Mg2BiVO6 (Cmcm)

The starting structure is Materials Project mp-23111.

Method
VASP relaxed the atoms and the lattice in PBE+U, with PBE PAW potentials (O, Mg, V_pv, Bi), a 520 eV cutoff, Gaussian smearing of 0.05 eV, U = 3.25 eV on V d and 4×4×4 k-points along the computed cell's own vectors. r2SCAN was run once at that geometry, with no U, from the same starting spins. The spins are collinear and spin–orbit coupling is left out, so no moment has an orbital part. An atom's moment is the part within a sphere round it, so the atoms' moments needn't add up to the cell's.

Computing times, on virtual CPUs of a shared Intel Xeon server
Method | k-points | Work | Runs | Total CPU time
PBE+U (VASP) | 4×4×4 | 1 cell of 20 atoms, relaxed | 3 | 44 min
r2SCAN (VASP) | 4×4×4 | 1 cell of 20 atoms, fixed geometry | 1 | 48 min
A total includes any relaxation, mostly from another method's geometry, and further runs for band edges, spin states, other properties or references, whose cells and meshes can differ.

The PBE+U formation energy is against the pure elements, each relaxed by the same method but with no U on V. It includes the fitted corrections of Wang et al. (2021) that the Materials Project uses: −0.687 eV for each O and −1.700 eV for each V. In a test on known compounds, such values lay typically 0.05 eV per atom from measured enthalpies, and over 0.18 in one case of ten. It doesn't show whether the crystal is stable against other compounds.

Results
Net spin moment of the 20-atom cell: PBE+U gives 0.00 μB, r2SCAN gives 0.01 μB
Formation energy: PBE+U gives −2.540 eV/atom
Volume: PBE+U gives 13.86 Å³ per atom

In PBE+U the state given has no atom with a moment of 0.1 μB or more, and a gap at the computed k-points. Its spins started with sizes of 3 μB on V. The crystal was first relaxed from a start with parallel spins, and one other pattern of signs was then tried at that geometry. That ended with much the same moments as the first. An order that wasn't tried may lie lower. The relaxation kept the symmetry of the atoms and their starting spins. Any distortions of under 0.02 Å were then averaged out.

Structure
The crystal is orthorhombic, Cmcm (No. 63), with a = 8.007 Å, b = 12.552 Å, c = 5.517 Å. These and the sites are of the conventional cell, and the computed one has 20 atoms.

Element | Site | Position | Spin moment in PBE+U (μB) | Spin moment in r2SCAN (μB)
O | 8g | 0.3248, 0.2767, 1/4 | 0.00 | 0.00
O | 8f | 0, 0.3834, 0.0103 | 0.00 | 0.00
O | 8e | 0.1709, 0, 0 | 0.00 | 0.00
Mg | 8g | 0.1921, 0.4106, 1/4 | 0.00 | 0.00
V | 4c | 0, 0.6983, 1/4 | 0.00 | 0.00
Bi | 4c | 0, 0.0904, 1/4 | 0.00 | 0.00